Relaxed structures: Mo2Ir5Pt

In Mo2Ir5Pt, one Mo atom in 8 (site 2 of 2) was replaced by Ti, Nb or W. All runs used one cell of 32 atoms, in which the atoms and the lattice relaxed.

Mo2Ir5Pt (Amm2), relaxed in PBEsol:
{"group": "Amm2", "cell": {"a": 4.387, "b": 5.501, "c": 9.499}, "sites": [["Ir", "2a", 0, 0, 0.5009], ["Ir", "4d", 0, 0.2479, 0.7523], ["Ir", "4e", 0.5, 0.2472, 0.4197], ["Mo", "2a", 0, 0, 0.9997], ["Mo", "2b", 0.5, 0, 0.6705], ["Pt", "2b", 0.5, 0, 0.1673]]}

Ti substituting for Mo (site 2 of 2) in Mo2Ir5Pt (Amm2), 1 in 8, relaxed in r2SCAN:
{"group": "Cmm2", "cell": {"a": 8.815, "b": 11.047, "c": 9.528}, "sites": [["Ir", "4c", 0.25, 0.25, 0.9989], ["Ir", "4d", 0.2491, 0, 0.5005], ["Ir", "4e", 0, 0.1244, 0.5798], ["Ir", "4e", 0, 0.1272, 0.081], ["Ir", "4e", 0, 0.374, 0.0799], ["Ir", "4e", 0, 0.3758, 0.5803], ["Ir", "8f", 0.249, 0.1252, 0.2469], ["Ir", "8f", 0.2496, 0.1265, 0.7477], ["Mo", "2a", 0, 0, 0.3294], ["Mo", "4c", 0.25, 0.25, 0.4999], ["Mo", "4d", 0.25, 0, 0.0017], ["Mo", "4e", 0, 0.2504, 0.8296], ["Pt", "2a", 0, 0, 0.832], ["Pt", "2b", 0, 0.5, 0.8323], ["Pt", "4e", 0, 0.2504, 0.3333], ["Ti", "2b", 0, 0.5, 0.3286]]}

Ti substituting for Mo (site 2 of 2) in Mo2Ir5Pt (Amm2), 1 in 8, relaxed in PBEsol:
{"group": "Cmm2", "cell": {"a": 8.777, "b": 10.997, "c": 9.488}, "sites": [["Ir", "4c", 0.25, 0.25, 0.9987], ["Ir", "4d", 0.2492, 0, 0.5001], ["Ir", "4e", 0, 0.1244, 0.58], ["Ir", "4e", 0, 0.127, 0.0811], ["Ir", "4e", 0, 0.3741, 0.0802], ["Ir", "4e", 0, 0.3758, 0.5804], ["Ir", "8f", 0.2491, 0.1251, 0.247], ["Ir", "8f", 0.2496, 0.1263, 0.7476], ["Mo", "2a", 0, 0, 0.3296], ["Mo", "4c", 0.25, 0.25, 0.4997], ["Mo", "4d", 0.25, 0, 0.0013], ["Mo", "4e", 0, 0.2504, 0.8298], ["Pt", "2a", 0, 0, 0.8323], ["Pt", "2b", 0, 0.5, 0.8325], ["Pt", "4e", 0, 0.2503, 0.3333], ["Ti", "2b", 0, 0.5, 0.3289]]}

Nb substituting for Mo (site 2 of 2) in Mo2Ir5Pt (Amm2), 1 in 8, relaxed in r2SCAN:
{"group": "Cmm2", "cell": {"a": 8.828, "b": 11.066, "c": 9.544}, "sites": [["Ir", "4c", 0.25, 0.25, 0.9989], ["Ir", "4d", 0.2486, 0, 0.5015], ["Ir", "4e", 0, 0.1242, 0.5802], ["Ir", "4e", 0, 0.1268, 0.08], ["Ir", "4e", 0, 0.3733, 0.079], ["Ir", "4e", 0, 0.3756, 0.5811], ["Ir", "8f", 0.2485, 0.1253, 0.2466], ["Ir", "8f", 0.2497, 0.1266, 0.748], ["Mo", "2a", 0, 0, 0.3293], ["Mo", "4c", 0.25, 0.25, 0.5003], ["Mo", "4d", 0.2499, 0.5, 0.0011], ["Mo", "4e", 0, 0.2498, 0.8296], ["Nb", "2b", 0, 0.5, 0.3289], ["Pt", "2a", 0, 0, 0.8319], ["Pt", "2b", 0, 0.5, 0.832], ["Pt", "4e", 0, 0.2495, 0.3335]]}

Nb substituting for Mo (site 2 of 2) in Mo2Ir5Pt (Amm2), 1 in 8, relaxed in PBEsol:
{"group": "Cmm2", "cell": {"a": 8.79, "b": 11.016, "c": 9.506}, "sites": [["Ir", "4c", 0.25, 0.25, 0.9984], ["Ir", "4d", 0.2486, 0, 0.5008], ["Ir", "4e", 0, 0.1242, 0.5805], ["Ir", "4e", 0, 0.1267, 0.0802], ["Ir", "4e", 0, 0.3733, 0.0792], ["Ir", "4e", 0, 0.3757, 0.5814], ["Ir", "8f", 0.2486, 0.1254, 0.2466], ["Ir", "8f", 0.2497, 0.1264, 0.7479], ["Mo", "2a", 0, 0, 0.3295], ["Mo", "4c", 0.25, 0.25, 0.5001], ["Mo", "4d", 0.25, 0.5, 0.0009], ["Mo", "4e", 0, 0.2499, 0.8296], ["Nb", "2b", 0, 0.5, 0.3291], ["Pt", "2a", 0, 0, 0.8324], ["Pt", "2b", 0, 0.5, 0.8324], ["Pt", "4e", 0, 0.2495, 0.3336]]}

W substituting for Mo (site 2 of 2) in Mo2Ir5Pt (Amm2), 1 in 8, relaxed in r2SCAN:
{"group": "Cmm2", "cell": {"a": 8.815, "b": 11.056, "c": 9.537}, "sites": [["Ir", "4c", 0.25, 0.25, 0.9997], ["Ir", "4d", 0.2499, 0.5, 0.4998], ["Ir", "4e", 0, 0.1237, 0.58], ["Ir", "4e", 0, 0.1266, 0.0803], ["Ir", "4e", 0, 0.3738, 0.0803], ["Ir", "4e", 0, 0.3765, 0.5798], ["Ir", "8f", 0.2497, 0.3761, 0.2478], ["Ir", "8f", 0.2499, 0.3737, 0.7478], ["Mo", "2a", 0, 0, 0.3292], ["Mo", "4c", 0.25, 0.25, 0.5007], ["Mo", "4d", 0.2497, 0, 0.0002], ["Mo", "4e", 0, 0.2498, 0.8294], ["Pt", "2a", 0, 0, 0.8322], ["Pt", "2b", 0, 0.5, 0.8323], ["Pt", "4e", 0, 0.25, 0.3327], ["W", "2b", 0, 0.5, 0.3291]]}

W substituting for Mo (site 2 of 2) in Mo2Ir5Pt (Amm2), 1 in 8, relaxed in PBEsol:
{"group": "Cmm2", "cell": {"a": 8.778, "b": 11.006, "c": 9.502}, "sites": [["Ir", "4c", 0.25, 0.25, 0.999], ["Ir", "4d", 0.25, 0.5, 0.4993], ["Ir", "4e", 0, 0.1236, 0.5803], ["Ir", "4e", 0, 0.1266, 0.0804], ["Ir", "4e", 0, 0.3737, 0.0804], ["Ir", "4e", 0, 0.3764, 0.5802], ["Ir", "8f", 0.2498, 0.3758, 0.2476], ["Ir", "8f", 0.2499, 0.3739, 0.7477], ["Mo", "2a", 0, 0, 0.3293], ["Mo", "4c", 0.25, 0.25, 0.5006], ["Mo", "4d", 0.2497, 0, 0.0001], ["Mo", "4e", 0, 0.2498, 0.8294], ["Pt", "2a", 0, 0, 0.8327], ["Pt", "2b", 0, 0.5, 0.8327], ["Pt", "4e", 0, 0.2499, 0.3331], ["W", "2b", 0, 0.5, 0.3292]]}
